Relaxed structures: In3AlP4

In In3AlP4, a fraction x of the P atoms was replaced by As. Every composition used one cell of 8 atoms with 4 of these sites, and the atoms and the lattice relaxed.

In3AlP4 (Pmm2), relaxed in HSE06 (our DFT code):
{"group": "Pmm2", "cell": {"a": 4.093, "b": 8.193, "c": 5.786}, "sites": [["Al", "1a", 0, 0, 0.002], ["In", "1b", 0, 0.5, 0.9992], ["In", "2h", 0.5, 0.241, 0.5001], ["P", "1c", 0.5, 0, 0.7801], ["P", "1d", 0.5, 0.5, 0.7406], ["P", "2g", 0, 0.2369, 0.2389]]}

In3AlP4 (Pmm2), relaxed in AM05 (VASP):
{"group": "Pmm2", "cell": {"a": 4.088, "b": 8.179, "c": 5.771}, "sites": [["Al", "1a", 0, 0, 0.0017], ["In", "1b", 0, 0.5, 0.9992], ["In", "2h", 0.5, 0.2412, 0.5001], ["P", "1c", 0.5, 0, 0.7797], ["P", "1d", 0.5, 0.5, 0.7409], ["P", "2g", 0, 0.2373, 0.2392]]}

In3AlP4 (Pmm2), relaxed in r2SCAN+SOC (our DFT code):
{"group": "Pmm2", "cell": {"a": 4.094, "b": 8.199, "c": 5.789}, "sites": [["Al", "1a", 0, 0, 0.0018], ["In", "1b", 0, 0.5, 0.9995], ["In", "2h", 0.5, 0.241, 0.5002], ["P", "1c", 0.5, 0, 0.7805], ["P", "1d", 0.5, 0.5, 0.7405], ["P", "2g", 0, 0.2366, 0.2387]]}

In3AlP4 (Pmm2), relaxed in HISS (our DFT code):
{"group": "Pmm2", "cell": {"a": 4.069, "b": 8.142, "c": 5.759}, "sites": [["Al", "1a", 0, 0, 0.0017], ["In", "1b", 0, 0.5, 0.9994], ["In", "2h", 0.5, 0.2415, 0.5001], ["P", "1c", 0.5, 0, 0.7786], ["P", "1d", 0.5, 0.5, 0.7412], ["P", "2g", 0, 0.2373, 0.2395]]}

In3AlAsP3 (Pmm2), relaxed in HSE06 (our DFT code):
{"group": "Pmm2", "cell": {"a": 4.137, "b": 8.247, "c": 5.842}, "sites": [["Al", "1a", 0, 0, 0.0136], ["As", "1c", 0.5, 0, 0.7802], ["In", "1b", 0, 0.5, 0.9946], ["In", "2h", 0.5, 0.2464, 0.4957], ["P", "1d", 0.5, 0.5, 0.7411], ["P", "2g", 0, 0.2403, 0.2396]]}

In3AlAsP3 (Pmm2), relaxed in PBEsol (our DFT code):
{"group": "Pmm2", "cell": {"a": 4.126, "b": 8.223, "c": 5.818}, "sites": [["Al", "1a", 0, 0, 0.0134], ["As", "1c", 0.5, 0, 0.7801], ["In", "1b", 0, 0.5, 0.9947], ["In", "2h", 0.5, 0.2466, 0.4956], ["P", "1d", 0.5, 0.5, 0.7413], ["P", "2g", 0, 0.2407, 0.2396]]}

In3AlAsP3 (Pmm2), relaxed in HISS (our DFT code):
{"group": "Pmm2", "cell": {"a": 4.11, "b": 8.195, "c": 5.815}, "sites": [["Al", "1a", 0, 0, 0.0131], ["As", "1c", 0.5, 0, 0.7787], ["In", "1b", 0, 0.5, 0.9949], ["In", "2h", 0.5, 0.2468, 0.4958], ["P", "1d", 0.5, 0.5, 0.7416], ["P", "2g", 0, 0.2407, 0.2401]]}

In3AlAs2P2 (Pmm2), relaxed in HSE06 (our DFT code):
{"group": "Pmm2", "cell": {"a": 4.172, "b": 8.323, "c": 5.888}, "sites": [["Al", "1a", 0, 0, 0.0106], ["As", "1c", 0.5, 0, 0.7807], ["As", "1d", 0.5, 0.5, 0.7401], ["In", "1b", 0, 0.5, 0.0062], ["In", "2h", 0.5, 0.2401, 0.4918], ["P", "2g", 0, 0.2369, 0.2395]]}

In3AlAs2P2 (Pmm2), relaxed in AM05 (VASP):
{"group": "Pmm2", "cell": {"a": 4.169, "b": 8.314, "c": 5.877}, "sites": [["Al", "1a", 0, 0, 0.0107], ["As", "1c", 0.5, 0, 0.7804], ["As", "1d", 0.5, 0.5, 0.7402], ["In", "1b", 0, 0.5, 0.0064], ["In", "2h", 0.5, 0.2402, 0.4915], ["P", "2g", 0, 0.2373, 0.2397]]}

In3AlAs2P2 (Pmm2), relaxed in r2SCAN+SOC (our DFT code):
{"group": "Pmm2", "cell": {"a": 4.171, "b": 8.324, "c": 5.889}, "sites": [["Al", "1a", 0, 0, 0.0101], ["As", "1c", 0.5, 0, 0.7812], ["As", "1d", 0.5, 0.5, 0.74], ["In", "1b", 0, 0.5, 0.0064], ["In", "2h", 0.5, 0.2401, 0.492], ["P", "2g", 0, 0.2366, 0.2392]]}

In3AlAs2P2 (Pmm2), relaxed in HISS (our DFT code):
{"group": "Pmm2", "cell": {"a": 4.144, "b": 8.268, "c": 5.861}, "sites": [["Al", "1a", 0, 0, 0.01], ["As", "1c", 0.5, 0, 0.779], ["As", "1d", 0.5, 0.5, 0.7407], ["In", "1b", 0, 0.5, 0.0065], ["In", "2h", 0.5, 0.2407, 0.4919], ["P", "2g", 0, 0.2374, 0.24]]}

In3AlAs3P (Pmm2), relaxed in HSE06 (our DFT code):
{"group": "Pmm2", "cell": {"a": 4.193, "b": 8.432, "c": 5.931}, "sites": [["Al", "1a", 0, 0, 0.9904], ["As", "1d", 0.5, 0.5, 0.7402], ["As", "2g", 0, 0.2341, 0.2388], ["In", "1b", 0, 0.5, 0.0038], ["In", "2h", 0.5, 0.2358, 0.5046], ["P", "1c", 0.5, 0, 0.7788]]}

In3AlAs3P (Pmm2), relaxed in PBEsol (our DFT code):
{"group": "Pmm2", "cell": {"a": 4.183, "b": 8.408, "c": 5.905}, "sites": [["Al", "1a", 0, 0, 0.9896], ["As", "1d", 0.5, 0.5, 0.7401], ["As", "2g", 0, 0.2341, 0.2388], ["In", "1b", 0, 0.5, 0.0042], ["In", "2h", 0.5, 0.2356, 0.5047], ["P", "1c", 0.5, 0, 0.7791]]}

In3AlAs3P (Pmm2), relaxed in r2SCAN (our DFT code):
{"group": "Pmm2", "cell": {"a": 4.192, "b": 8.435, "c": 5.931}, "sites": [["Al", "1a", 0, 0, 0.9906], ["As", "1d", 0.5, 0.5, 0.7399], ["As", "2g", 0, 0.2338, 0.2384], ["In", "1b", 0, 0.5, 0.0039], ["In", "2h", 0.5, 0.2358, 0.5046], ["P", "1c", 0.5, 0, 0.7795]]}

In3AlAs3P (Pmm2), relaxed in HISS (our DFT code):
{"group": "Pmm2", "cell": {"a": 4.166, "b": 8.372, "c": 5.903}, "sites": [["Al", "1a", 0, 0, 0.9902], ["As", "1d", 0.5, 0.5, 0.7409], ["As", "2g", 0, 0.2344, 0.2393], ["In", "1b", 0, 0.5, 0.0041], ["In", "2h", 0.5, 0.2364, 0.5045], ["P", "1c", 0.5, 0, 0.7772]]}

In3AlAs4 (Pmm2), relaxed in AM05 (VASP):
{"group": "Pmm2", "cell": {"a": 4.24, "b": 8.484, "c": 5.982}, "sites": [["Al", "1a", 0, 0, 0.0018], ["As", "1c", 0.5, 0, 0.7787], ["As", "1d", 0.5, 0.5, 0.7409], ["As", "2g", 0, 0.2379, 0.2397], ["In", "1b", 0, 0.5, 0.9988], ["In", "2h", 0.5, 0.2413, 0.5001]]}
